Relaxed structures: Ba2SrPbSe4

In Ba2SrPbSe4, every Se atom was replaced by S or Te. Each began in the structure of Ba2SrPbSe4, and the atoms and the lattice relaxed within its symmetry.

Ba2SrPbSe4 (P2/m), relaxed in vdW-DF3-opt1 (Quantum ESPRESSO):
{"group": "P2/m", "cell": {"a": 7.781, "b": 4.507, "c": 7.816, "beta": 109.48}, "sites": [["Ba", "1a", 0, 0, 0], ["Ba", "1f", 0, 0.5, 0.5], ["Pb", "1g", 0.5, 0, 0.5], ["Se", "2m", 0.2641, 0, 0.7555], ["Se", "2n", 0.2635, 0.5, 0.2536], ["Sr", "1e", 0.5, 0.5, 0]]}

Ba2SrPbSe4 (P2/m), relaxed in SCAN (GPAW):
{"group": "P2/m", "cell": {"a": 7.861, "b": 4.556, "c": 7.896, "beta": 109.51}, "sites": [["Ba", "1a", 0, 0, 0], ["Ba", "1f", 0, 0.5, 0.5], ["Pb", "1g", 0.5, 0, 0.5], ["Se", "2m", 0.2648, 0, 0.7551], ["Se", "2n", 0.2647, 0.5, 0.2545], ["Sr", "1e", 0.5, 0.5, 0]]}

Ba2SrPbSe4 (P2/m), relaxed in vdW-DF-cx (SIESTA):
{"group": "P2/m", "cell": {"a": 7.791, "b": 4.518, "c": 7.834, "beta": 109.51}, "sites": [["Ba", "1a", 0, 0, 0], ["Ba", "1f", 0, 0.5, 0.5], ["Pb", "1g", 0.5, 0, 0.5], ["Se", "2m", 0.2631, 0, 0.7556], ["Se", "2n", 0.2625, 0.5, 0.2529], ["Sr", "1e", 0.5, 0.5, 0]]}

Ba2SrPbS4 (P2/m), relaxed in vdW-DF3-opt1 (Quantum ESPRESSO):
{"group": "P2/m", "cell": {"a": 7.518, "b": 4.354, "c": 7.549, "beta": 109.47}, "sites": [["Ba", "1a", 0, 0, 0], ["Ba", "1f", 0, 0.5, 0.5], ["Pb", "1g", 0.5, 0, 0.5], ["S", "2m", 0.2641, 0, 0.7565], ["S", "2n", 0.2627, 0.5, 0.2522], ["Sr", "1e", 0.5, 0.5, 0]]}

Ba2SrPbS4 (P2/m), relaxed in SCAN (GPAW):
{"group": "P2/m", "cell": {"a": 7.594, "b": 4.401, "c": 7.625, "beta": 109.49}, "sites": [["Ba", "1a", 0, 0, 0], ["Ba", "1f", 0, 0.5, 0.5], ["Pb", "1g", 0.5, 0, 0.5], ["S", "2m", 0.2645, 0, 0.756], ["S", "2n", 0.2639, 0.5, 0.2532], ["Sr", "1e", 0.5, 0.5, 0]]}

Ba2SrPbS4 (P2/m), relaxed in vdW-DF-cx (SIESTA):
{"group": "P2/m", "cell": {"a": 7.528, "b": 4.372, "c": 7.576, "beta": 109.53}, "sites": [["Ba", "1a", 0, 0, 0], ["Ba", "1f", 0, 0.5, 0.5], ["Pb", "1g", 0.5, 0, 0.5], ["S", "2m", 0.2633, 0, 0.7564], ["S", "2n", 0.262, 0.5, 0.2519], ["Sr", "1e", 0.5, 0.5, 0]]}

Ba2SrPbTe4 (P2/m), relaxed in vdW-DF3-opt1 (Quantum ESPRESSO):
{"group": "P2/m", "cell": {"a": 8.267, "b": 4.781, "c": 8.294, "beta": 109.47}, "sites": [["Ba", "1a", 0, 0, 0], ["Ba", "1f", 0, 0.5, 0.5], ["Pb", "1g", 0.5, 0, 0.5], ["Sr", "1e", 0.5, 0.5, 0], ["Te", "2m", 0.2649, 0, 0.7536], ["Te", "2n", 0.2661, 0.5, 0.2567]]}

Ba2SrPbTe4 (P2/m), relaxed in vdW-DF-cx (SIESTA):
{"group": "P2/m", "cell": {"a": 8.246, "b": 4.786, "c": 8.3, "beta": 109.55}, "sites": [["Ba", "1a", 0, 0, 0], ["Ba", "1f", 0, 0.5, 0.5], ["Pb", "1g", 0.5, 0, 0.5], ["Sr", "1e", 0.5, 0.5, 0], ["Te", "2m", 0.2639, 0, 0.7539], ["Te", "2n", 0.265, 0.5, 0.2559]]}

Ba2SrPbS4 (P2/m), held on the lattice of Ba2SrPbSe4, relaxed in r2SCAN (our DFT code):
{"group": "P2/m", "cell": {"a": 7.869, "b": 4.555, "c": 7.896, "beta": 109.48}, "sites": [["Ba", "1a", 0, 0, 0], ["Ba", "1f", 0, 0.5, 0.5], ["Pb", "1g", 0.5, 0, 0.5], ["S", "2m", 0.2623, 0, 0.7552], ["S", "2n", 0.2616, 0.5, 0.2526], ["Sr", "1e", 0.5, 0.5, 0]]}

Ba2SrPbS4 (P2/m), held on the lattice of Ba2SrPbSe4, relaxed in PBEsol (our DFT code):
{"group": "P2/m", "cell": {"a": 7.759, "b": 4.494, "c": 7.792, "beta": 109.47}, "sites": [["Ba", "1a", 0, 0, 0], ["Ba", "1f", 0, 0.5, 0.5], ["Pb", "1g", 0.5, 0, 0.5], ["S", "2m", 0.2617, 0, 0.755], ["S", "2n", 0.2609, 0.5, 0.2524], ["Sr", "1e", 0.5, 0.5, 0]]}

Ba2SrPbS4 (P2/m), held on the lattice of Ba2SrPbSe4, relaxed in vdW-DF3-opt1 (Quantum ESPRESSO):
{"group": "P2/m", "cell": {"a": 7.781, "b": 4.507, "c": 7.816, "beta": 109.48}, "sites": [["Ba", "1a", 0, 0, 0], ["Ba", "1f", 0, 0.5, 0.5], ["Pb", "1g", 0.5, 0, 0.5], ["S", "2m", 0.2625, 0, 0.7558], ["S", "2n", 0.2615, 0.5, 0.252], ["Sr", "1e", 0.5, 0.5, 0]]}

Ba2SrPbS4 (P2/m), held on the lattice of Ba2SrPbSe4, relaxed in SCAN (GPAW):
{"group": "P2/m", "cell": {"a": 7.861, "b": 4.556, "c": 7.896, "beta": 109.51}, "sites": [["Ba", "1a", 0, 0, 0], ["Ba", "1f", 0, 0.5, 0.5], ["Pb", "1g", 0.5, 0, 0.5], ["S", "2m", 0.2628, 0, 0.7555], ["S", "2n", 0.2624, 0.5, 0.2525], ["Sr", "1e", 0.5, 0.5, 0]]}

Ba2SrPbS4 (P2/m), held on the lattice of Ba2SrPbSe4, relaxed in vdW-DF-cx (SIESTA):
{"group": "P2/m", "cell": {"a": 7.791, "b": 4.518, "c": 7.834, "beta": 109.51}, "sites": [["Ba", "1a", 0, 0, 0], ["Ba", "1f", 0, 0.5, 0.5], ["Pb", "1g", 0.5, 0, 0.5], ["S", "2m", 0.2618, 0, 0.7557], ["S", "2n", 0.2609, 0.5, 0.2518], ["Sr", "1e", 0.5, 0.5, 0]]}
